Relaxed structures: SrAl2HfO6

In SrAl2HfO6, every Hf atom was replaced by Ti, Zr or Sn. Each began in the structure of SrAl2HfO6, and the atoms and the lattice relaxed within its symmetry.

SrAl2HfO6 (R32), unstable to distortion according to a learned potential, relaxed in PBEsol (GPAW):
{"group": "R32", "cell": {"a": 5.269, "c": 12.743}, "sites": [["Al", "6c", 0, 0, 0.2475], ["Hf", "3a", 0, 0, 0], ["O", "9d", 0, 0.3902, 0], ["O", "9e", 0, 0.5526, 0.5], ["Sr", "3b", 0, 0, 0.5]]}

SrAl2TiO6 (R32), unstable to distortion according to a learned potential, relaxed in PBEsol (GPAW):
{"group": "R32", "cell": {"a": 5.202, "c": 12.934}, "sites": [["Al", "6c", 0, 0, 0.2447], ["O", "9d", 0, 0.3661, 0], ["O", "9e", 0, 0.5538, 0.5], ["Sr", "3b", 0, 0, 0.5], ["Ti", "3a", 0, 0, 0]]}
